Relaxed structures: InB3P4

A uniaxial stress strained InB3P4 along [111]. Positive strain is tensile. Indices refer to the conventional cell of the ordered crystal (P-43m). The atoms and the rest of the lattice relaxed, so that the only stress is the imposed one.

InB3P4 (P-43m), +0.8% uniaxial strain along [111], relaxed in PBE (VASP):
{"group": "R3m", "cell": {"a": 6.962, "c": 8.608}, "sites": [["B", "9b", 0.0002, 0.5001, 0.0002], ["In", "3a", 0, 0, 0.9984], ["P", "3a", 0, 0, 0.7234], ["P", "9b", 0.1842, 0.3685, 0.0926]]}

InB3P4 (P-43m), +1.6% uniaxial strain along [111], relaxed in PBE (VASP):
{"group": "R3m", "cell": {"a": 6.951, "c": 8.676}, "sites": [["B", "9b", 0.0005, 0.5002, 0.0004], ["In", "3a", 0, 0, 0.9967], ["P", "3a", 0, 0, 0.7233], ["P", "9b", 0.184, 0.3681, 0.0929]]}

InB3P4 (P-43m), +2.4% uniaxial strain along [111], relaxed in PBE (VASP):
{"group": "R3m", "cell": {"a": 6.941, "c": 8.745}, "sites": [["B", "9b", 0.0008, 0.5004, 0.0007], ["In", "3a", 0, 0, 0.995], ["P", "3a", 0, 0, 0.7231], ["P", "9b", 0.1838, 0.3677, 0.0932]]}

InB3P4 (P-43m), +2.4% uniaxial strain along [111], other dimensions held, relaxed in PBE (VASP):
{"group": "R3m", "cell": {"a": 6.973, "c": 8.745}, "sites": [["B", "9b", 0.0006, 0.5003, 0.0006], ["In", "3a", 0, 0, 0.9959], ["P", "3a", 0, 0, 0.7234], ["P", "9b", 0.1838, 0.3677, 0.093]]}
